Relaxed structures: Sb3GaSe4Te2

In a sheet of Sb3GaSe4Te2, one Se atom in 8 (site 1 of 4) was replaced by P, Cl or Br. All runs used one cell of 20 atoms, in which the atoms and the in-plane lattice relaxed.

A sheet of Sb3GaSe4Te2, relaxed in PBE:
20
Lattice="-4.1266 6.7091 0 -4.1266 -6.7091 0 0 0 19.8157" pbc="T T F"
Se -4.127 -4.059 5.919
Se -4.127 2.65 5.919
Se -6.19 -0.7 6.436
Se -2.063 -0.7 6.436
Ga -6.19 1.656 7.041
Ga -2.063 1.656 7.041
Sb -4.127 -2.057 7.888
Sb -4.127 4.653 7.888
Se -6.19 2.877 9.155
Se -2.063 2.877 9.155
Se -4.127 -0.284 10.278
Se -4.127 6.425 10.278
Sb -4.127 -4.641 11.638
Sb -4.127 2.068 11.638
Sb -6.19 -1.469 12.011
Sb -2.063 -1.469 12.011
Te -6.19 1.004 13.439
Te -2.063 1.004 13.439
Te -4.127 -2.403 13.967
Te -4.127 4.307 13.967

P substituting for Se (site 1 of 4) in a sheet of Sb3GaSe4Te2, 1 in 8, spin-polarized, relaxed in PBE:
20
Lattice="-4.0518 6.9136 0 -4.0518 -6.9136 0 0 0 19.8157" pbc="T T F"
Se -4.007 -4.262 6.072
Se -4.097 2.651 6.072
P -6.078 -0.749 6.524
Se -2.026 -0.637 6.487
Ga -2.026 1.735 7.14
Ga -6.078 1.523 7.31
Sb -4.151 -2.01 7.802
Sb -3.953 4.904 7.802
Se -2.026 2.98 9.283
Se -6.078 2.84 9.436
Se -4.013 -0.296 10.196
Se -4.09 6.618 10.196
Sb -4.035 -4.778 11.484
Sb -4.068 2.135 11.484
Sb -6.078 -1.397 11.943
Sb -2.026 -1.367 11.96
Te -6.078 1.073 13.388
Te -2.026 1.06 13.435
Te -4.066 -2.566 13.768
Te -4.038 4.348 13.768
